Relaxed structures: MgZnSiO4

A uniaxial stress strained MgZnSiO4 along [010]. Positive strain is tensile. Indices refer to the conventional cell of the ordered crystal (I212121). On the tetragonal axes of the simpler crystal in which Mg and Zn aren't told apart, [010] is of the type <100>. The atoms and the rest of the lattice relaxed, so that the only stress is the imposed one.

MgZnSiO4 (I212121), +0.5% uniaxial strain along [010], relaxed in PBEsol (VASP):
{"group": "I2_12_12_1", "cell": {"a": 6.508, "b": 6.865, "c": 7.116}, "sites": [["Mg", "4b", 0.25, 0.3389, 0], ["O", "8d", 0.0107, 0.4958, 0.5566], ["O", "8d", 0.2309, 0.1994, 0.2413], ["Si", "4a", 0.1295, 0, 0.75], ["Zn", "4c", 0, 0.25, 0.4128]]}

MgZnSiO4 (I212121), +1% uniaxial strain along [010], relaxed in PBEsol (VASP):
{"group": "I2_12_12_1", "cell": {"a": 6.5, "b": 6.899, "c": 7.1}, "sites": [["Mg", "4b", 0.25, 0.3398, 0], ["O", "8d", 0.0115, 0.4946, 0.5566], ["O", "8d", 0.2308, 0.1985, 0.2405], ["Si", "4a", 0.1295, 0, 0.75], ["Zn", "4c", 0, 0.25, 0.4127]]}

MgZnSiO4 (I212121), +1.5% uniaxial strain along [010], relaxed in PBEsol (VASP):
{"group": "I2_12_12_1", "cell": {"a": 6.493, "b": 6.933, "c": 7.083}, "sites": [["Mg", "4b", 0.25, 0.3406, 0], ["O", "8d", 0.0122, 0.4936, 0.5566], ["O", "8d", 0.2308, 0.1977, 0.2397], ["Si", "4a", 0.1295, 0, 0.75], ["Zn", "4c", 0, 0.25, 0.4127]]}

MgZnSiO4 (I212121), +1.5% uniaxial strain along [010], other dimensions held, relaxed in PBEsol (VASP):
{"group": "I2_12_12_1", "cell": {"a": 6.514, "b": 6.933, "c": 7.132}, "sites": [["Mg", "4b", 0.25, 0.3411, 0], ["O", "8d", 0.0122, 0.4925, 0.5578], ["O", "8d", 0.2301, 0.1973, 0.2386], ["Si", "4a", 0.1296, 0, 0.75], ["Zn", "4c", 0, 0.25, 0.4117]]}
